Crystal record: Sr2Cu3AuSn4 (P1)

Sr2Cu3AuSn4 was built from SrCu2Sn2 (C2/m) by replacing 25% of the Cu by Au in an ordered pattern.

Method
We optimised the atoms and lattice with plane-wave r2SCAN in VASP. For comparison we relaxed it with PBEsol (Quantum ESPRESSO) and the machine-learned potential SevenNet-0.

Computing times, on virtual CPUs of a shared Intel Xeon server
Method | k-points | One run
r2SCAN (VASP) | 6×6×5 | not given
r2SCAN (GPAW) | 6×6×5 | 7.6 min on 8 CPUs
PBEsol (Quantum ESPRESSO) | 6×6×5 | not given
SevenNet-0 | n/a | under 1 s on 1 CPU
One run is the wall time to compute the 10-atom cell from scratch, at fixed geometry with those k-points, plus any analysis of its bands, orbitals and charges, which differs between methods.

The density of states is a broadened average over interpolated bands, and can be 20% or more from the value at the Fermi level itself. The k-mesh alone changes the proportions of a cell here by 1.0%, so axial ratios and single lattice constants are uncertain by about that much. The k-mesh alone can make changes of about 3% in the density of states, so its trend here is hardly resolved.

Structure
data_Sr2Cu3AuSn4
_symmetry_space_group_name_H-M 'P1'
_symmetry_Int_Tables_number 1
_cell_length_a 6.072
_cell_length_b 6.584
_cell_length_c 6.587
_cell_angle_alpha 96.44
_cell_angle_beta 117.42
_cell_angle_gamma 90.95
loop_
_atom_site_label
_atom_site_fract_x
_atom_site_fract_y
_atom_site_fract_z
Au1 0.4831 0.2962 0.4448
Cu1 0.4862 0.8037 0.939
Cu2 0.5197 0.7046 0.5633
Cu3 0.5153 0.1994 0.0506
Sr1 0.9962 0.0069 0.995
Sr2 0.0051 0.4945 0.5048
Sn1 0.2763 0.0239 0.6105
Sn2 0.2922 0.5461 0.106
Sn3 0.7094 0.9496 0.3796
Sn4 0.7165 0.475 0.9063

Stability
At 0 K, SevenNet-0 finds no imaginary vibration in a supercell of 80 atoms.

Properties
Property | Method and value
Formation energy (eV/atom) | r2SCAN gives −0.431, PBEsol gives −0.434, SevenNet-0 gives −0.421
Volume per atom (Å³) | r2SCAN gives 23.16, PBEsol gives 22.49, SevenNet-0 gives 23.54
Bulk modulus (GPa) | SevenNet-0 gives 55
Density of states within 0.4 eV of E_F (states/eV per atom) | r2SCAN gives 0.37, PBEsol gives 0.38

It has no band gap in r2SCAN.